Relaxed structures: CdZnS2

The amount of As in CdZnS2 was varied, by putting it in place of one S atom (site 1 of 6) in cells of 36 and 12 atoms. In each cell the atoms and the lattice relaxed.

As substituting for S (site 1 of 6) in CdZnS2 (P3m1), 5.56% As, spin-polarized, relaxed in PBEsol (GPAW):
{"group": "P31m", "cell": {"a": 6.832, "c": 19.59}, "sites": [["As", "1a", 0, 0, 0.0433], ["Cd", "1a", 0, 0, 0.8417], ["Cd", "2b", "1/3", "2/3", 0.837], ["Cd", "3c", 0, 0.3306, 0.6603], ["Cd", "3c", 0, 0.335, 0.3281], ["S", "1a", 0, 0, 0.7132], ["S", "2b", "1/3", "2/3", 0.044], ["S", "2b", "1/3", "2/3", 0.7099], ["S", "3c", 0, 0.3331, 0.5324], ["S", "3c", 0, 0.3362, 0.2004], ["S", "3c", 0, 0.6623, 0.8886], ["S", "3c", 0, 0.668, 0.3785], ["Zn", "1a", 0, 0, 0.1658], ["Zn", "2b", "1/3", "2/3", 0.1631], ["Zn", "3c", 0, 0.6604, 0.0078], ["Zn", "3c", 0, 0.6667, 0.4966]]}

As substituting for S (site 1 of 6) in CdZnS2 (P3m1), 16.7% As, relaxed in PBEsol (GPAW):
12
Lattice="3.9219 0 0 -1.961 3.3965 0 0 0 20.0581" pbc="T T T"
Zn 0 0 0.047
S 0 0 2.341
Cd 0 2.264 3.36
S 0 2.264 5.845
Cd 1.961 1.132 6.868
S 1.961 1.132 9.365
Zn 0 0 10.085
S 0 0 12.39
Cd 1.961 1.132 13.405
S 1.961 1.132 15.899
Zn 0 2.264 16.648
As 0 2.264 19.081
